Cubic CuNi5Se8 from first principles

The starting structure is a calculated one from the Open Quantum Materials Database.

How was it computed?
r2SCAN: meta-GGA DFT (our DFT code), gave the structure
PBEsol: plane-wave DFT (our DFT code), relaxed for itself
MACE-MPA-0: machine-learned potential, relaxed for itself
HSE12s: hybrid DFT (our DFT code), relaxed for itself

Computing times, on virtual CPUs of a shared AMD EPYC server
Method | k-points | One run
r2SCAN (our DFT code) | 5×5×5 | 56 s on 1 CPU
r2SCAN (GPAW) | 5×5×5 | not given
PBEsol (our DFT code) | 5×5×5 | 40 s on 1 CPU
r2SCAN+rVV10 (our DFT code) | 5×5×5 | 40 s on 1 CPU
HSE12s (our DFT code) | 5×5×5 | 2.6 min on 8 CPUs
HSE06 (our DFT code) | 5×5×5 | 1.7 min on 8 CPUs
MACE-MPA-0 | n/a | under 1 s on 1 CPU
PBEsol+DMFT (w2dynamics) | 6×6×6 | not given
One run is the wall time to compute the 14-atom cell from scratch, at fixed geometry with those k-points, plus any analysis of its bands, orbitals and charges, which differs between methods. DMFT's k-points and times are for primitive cells, which can have fewer atoms, and one run covers its bands and all the iterations of its loop.

The properties listed below are for a state with no moment on Ni. HSE12s tends to make a metal's bands too wide and its moments too large, so a GGA is often nearer to measurement. HSE12s is a refit of the screened hybrid HSE06, with more exact exchange of half the range. The density of states is a broadened average over interpolated bands, and can be 20% or more from the value at the Fermi level itself.

Where are the atoms?
{"space_group": "F-43m (No. 216)", "abc_angstrom": [9.989, 9.989, 9.989], "angles": [90, 90, 90], "sites": [["Ni", "4c", 0.25, 0.25, 0.25], ["Ni", "16e", 0.1249, 0.1249, 0.6249], ["Cu", "4a", 0, 0, 0], ["Se", "16e", 0.1162, 0.1162, 0.3838], ["Se", "16e", 0.1357, 0.1357, 0.8643]]}

What does the calculation predict?
Method | Formation energy (eV/atom) | Bulk modulus (GPa) | Density of states within 0.4 eV of E_F (states/eV per atom)
r2SCAN | −0.343 | n/a | 0.61
PBEsol | −0.314 | 106 | 0.63
MACE-MPA-0 | −0.294 | 87 | n/a
HSE12s | n/a | n/a | 0.46

What is known of its stability?
At 0 K, PBEsol finds no imaginary vibration at the zone centre.